Relaxed structures: In3GaAsSb3

Films of In3GaAsSb3 with (11-20) faces were cut to different thicknesses. Each has the bulk's composition, and bare surfaces. Indices refer to the conventional cell of the ordered crystal (R3m). The in-plane lattice was held at the bulk's, and all atoms relaxed.

The (11-20) surface of In3GaAsSb3 (R3m), 4.5 Å film, relaxed in r2SCAN:
16
Lattice="14.8946 -0.0002 0 -1.3503 7.6496 0 0 0 15.2316" pbc="T T F"
Sb 0.843 1.658 6.085
Sb 7.598 5.469 6.081
Sb 3.334 7.384 6.306
As 11.667 3.57 6.358
Ga 3.206 1.719 7.264
In 14.111 3.608 7.314
In 10.156 5.515 7.291
In 5.973 7.411 7.33
In 10.831 1.691 7.941
In 6.648 3.586 7.902
In 13.436 7.433 7.918
Ga 2.531 5.543 7.968
Sb 4.009 3.559 8.926
As 10.991 7.395 8.873
Sb 0.168 5.483 9.146
Sb 8.273 1.644 9.151

The (11-20) surface of In3GaAsSb3 (R3m), 4.5 Å film, relaxed in PBEsol:
16
Lattice="14.8237 0 0 -1.3438 7.6126 0 0 0 15.2316" pbc="T T F"
Sb 0.841 1.648 6.088
Sb 7.563 5.446 6.08
As 11.609 3.55 6.342
Sb 3.324 7.363 6.294
Ga 3.191 1.713 7.283
In 14.041 3.584 7.32
In 10.106 5.484 7.3
In 5.944 7.372 7.339
In 10.778 1.677 7.931
In 6.616 3.566 7.893
Ga 2.519 5.519 7.948
In 13.369 7.39 7.912
Sb 3.996 3.557 8.938
As 10.937 7.356 8.889
Sb 0.169 5.454 9.143
Sb 8.235 1.64 9.151

The (11-20) surface of In3GaAsSb3 (R3m), 6.7 Å film, relaxed in r2SCAN:
24
Lattice="14.8946 -0.0002 0 -1.3503 7.6496 0 0 0 17.4631" pbc="T T F"
Sb 0.735 1.373 6.143
Sb 7.506 5.207 6.127
As 11.532 3.353 6.348
Sb 3.204 7.15 6.322
In 14.083 3.604 6.859
In 5.962 7.433 6.859
Ga 3.211 1.689 6.996
In 10.192 5.541 6.96
In 0.077 0.27 8.732
Sb 8.277 1.655 8.732
In 11.093 2.178 8.732
Sb 4.029 3.561 8.732
In 6.87 4.132 8.732
Sb 0.159 5.468 8.732
Ga 2.788 6 8.732
As 10.977 7.391 8.732
Ga 3.211 1.689 10.467
In 10.192 5.541 10.503
In 14.083 3.604 10.604
In 5.962 7.433 10.604
As 11.532 3.353 11.115
Sb 3.204 7.15 11.141
Sb 0.735 1.373 11.32
Sb 7.506 5.207 11.336

The (11-20) surface of In3GaAsSb3 (R3m), 6.7 Å film, relaxed in PBEsol:
24
Lattice="14.8237 0 0 -1.3438 7.6126 0 0 0 17.4631" pbc="T T F"
Sb 7.47 5.176 6.135
Sb 0.732 1.354 6.152
As 11.467 3.324 6.346
Sb 3.183 7.112 6.324
In 14.011 3.573 6.885
In 5.93 7.389 6.886
Ga 3.196 1.684 7.02
In 10.141 5.509 6.984
In 0.088 0.28 8.732
Sb 8.24 1.659 8.732
In 11.046 2.183 8.732
Sb 4.015 3.564 8.732
In 6.843 4.134 8.732
Sb 0.166 5.444 8.732
Ga 2.786 5.996 8.732
As 10.93 7.365 8.732
Ga 3.196 1.684 10.443
In 10.141 5.509 10.48
In 14.011 3.573 10.578
In 5.93 7.389 10.577
As 11.467 3.324 11.117
Sb 3.183 7.112 11.139
Sb 0.732 1.354 11.311
Sb 7.47 5.176 11.328

The (11-20) surface of In3GaAsSb3 (R3m), 8.9 Å film, relaxed in r2SCAN:
32
Lattice="14.8946 -0.0002 0 -1.3503 7.6496 0 0 0 19.6947" pbc="T T F"
Sb 0.744 1.404 6.027
Sb 7.524 5.236 6.013
As 11.534 3.356 6.39
Sb 3.203 7.137 6.361
In 14.079 3.538 6.988
In 5.954 7.348 7.002
Ga 3.16 1.637 7.07
In 10.131 5.483 7.096
In 0.019 0.152 8.485
In 6.798 3.984 8.465
In 11.046 2.072 8.661
Ga 2.736 5.881 8.678
Sb 3.997 3.481 8.776
Sb 0.115 5.404 8.845
As 10.953 7.329 8.789
Sb 8.238 1.578 8.851
Sb 0.79 1.579 10.85
Sb 7.563 5.403 10.844
As 11.628 3.504 10.906
Sb 3.322 7.306 10.919
Ga 3.411 2.057 11.016
In 10.371 5.897 11.034
In 7.473 0.159 11.229
In -0.656 3.977 11.209
In 10.807 1.658 12.599
Ga 2.485 5.462 12.625
In 6.629 3.523 12.693
In 13.404 7.363 12.707
Sb 3.878 3.312 13.334
As 10.859 7.181 13.305
Sb 8.199 1.411 13.681
Sb 0.069 5.229 13.668

The (11-20) surface of In3GaAsSb3 (R3m), 8.9 Å film, relaxed in PBEsol:
32
Lattice="14.8237 0 0 -1.3438 7.6126 0 0 0 19.6947" pbc="T T F"
Sb 0.74 1.395 6.031
Sb 7.488 5.213 6.019
As 11.474 3.333 6.397
Sb 3.19 7.105 6.37
In 14.01 3.508 7.029
In 5.926 7.302 7.047
Ga 3.14 1.628 7.099
In 10.075 5.447 7.128
In 0.022 0.151 8.478
In 6.764 3.967 8.456
In 10.994 2.067 8.67
Ga 2.73 5.863 8.682
Sb 3.98 3.474 8.788
As 10.902 7.299 8.797
Sb 8.2 1.576 8.878
Sb 0.119 5.379 8.867
Sb 0.791 1.573 10.827
Sb 7.528 5.382 10.817
As 11.574 3.493 10.897
Sb 3.308 7.28 10.907
Ga 3.402 2.056 11.013
In 10.322 5.874 11.025
In 7.436 0.16 11.239
In -0.649 3.958 11.217
In 10.747 1.64 12.567
In 6.598 3.496 12.648
Ga 2.468 5.434 12.595
In 13.338 7.314 12.665
Sb 3.862 3.299 13.324
As 10.802 7.139 13.297
Sb 8.16 1.407 13.676
Sb 0.069 5.202 13.664

The (11-20) surface of In3GaAsSb3 (R3m), 11.2 Å film, relaxed in r2SCAN:
40
Lattice="14.8946 -0.0002 0 -1.3503 7.6496 0 0 0 21.9262" pbc="T T F"
Sb 0.73 1.336 6.069
Sb 7.506 5.162 6.063
As 11.497 3.315 6.408
Sb 3.173 7.101 6.373
In 14.054 3.498 6.906
In 5.932 7.312 6.911
Ga 3.152 1.615 7.075
In 10.122 5.46 7.097
In 0.027 0.145 8.574
In 6.797 3.981 8.566
Sb 8.244 1.569 8.692
In 11.039 2.067 8.717
Sb 0.119 5.388 8.701
Ga 2.732 5.872 8.714
Sb 3.989 3.471 8.775
As 10.951 7.326 8.777
In 7.444 0.109 10.963
Sb 0.758 1.518 10.963
Ga 3.386 2.006 10.963
As 11.583 3.456 10.963
In 14.193 3.929 10.963
Sb 7.548 5.341 10.963
In 10.366 5.877 10.963
Sb 3.296 7.252 10.963
As 10.951 7.326 13.149
Sb 8.244 1.569 13.234
In 11.039 2.067 13.209
Sb 3.989 3.471 13.151
Sb 0.119 5.388 13.225
Ga 2.732 5.872 13.212
In 0.027 0.145 13.352
In 6.797 3.981 13.361
In 10.122 5.46 14.829
Ga 3.152 1.615 14.851
In 14.054 3.498 15.02
In 5.932 7.312 15.015
As 11.497 3.315 15.518
Sb 3.173 7.101 15.554
Sb 0.73 1.336 15.857
Sb 7.506 5.162 15.863

The (11-20) surface of In3GaAsSb3 (R3m), 11.2 Å film, relaxed in PBEsol:
40
Lattice="14.8237 0 0 -1.3438 7.6126 0 0 0 21.9262" pbc="T T F"
Sb 0.727 1.324 6.088
Sb 7.471 5.13 6.081
As 11.433 3.296 6.421
Sb 3.152 7.065 6.392
In 13.982 3.47 6.943
In 5.897 7.263 6.951
Ga 3.135 1.608 7.117
In 10.071 5.428 7.139
In 0.036 0.146 8.588
In 6.768 3.968 8.58
Sb 8.204 1.562 8.705
In 10.987 2.064 8.733
Sb 0.122 5.359 8.715
Ga 2.723 5.853 8.728
Sb 3.978 3.47 8.794
As 10.905 7.3 8.794
In 7.406 0.106 10.963
Sb 0.757 1.513 10.963
Ga 3.374 2 10.963
As 11.522 3.439 10.963
In 14.118 3.905 10.963
Sb 7.515 5.319 10.963
In 10.319 5.849 10.963
Sb 3.281 7.222 10.963
Sb 3.978 3.47 13.132
As 10.905 7.3 13.133
Sb 8.204 1.562 13.221
In 10.987 2.064 13.194
Sb 0.122 5.359 13.212
Ga 2.723 5.853 13.198
In 0.036 0.146 13.339
In 6.768 3.968 13.346
Ga 3.135 1.608 14.809
In 10.071 5.428 14.787
In 13.982 3.47 14.984
In 5.897 7.263 14.976
As 11.433 3.296 15.505
Sb 3.152 7.065 15.534
Sb 0.727 1.324 15.838
Sb 7.471 5.13 15.845
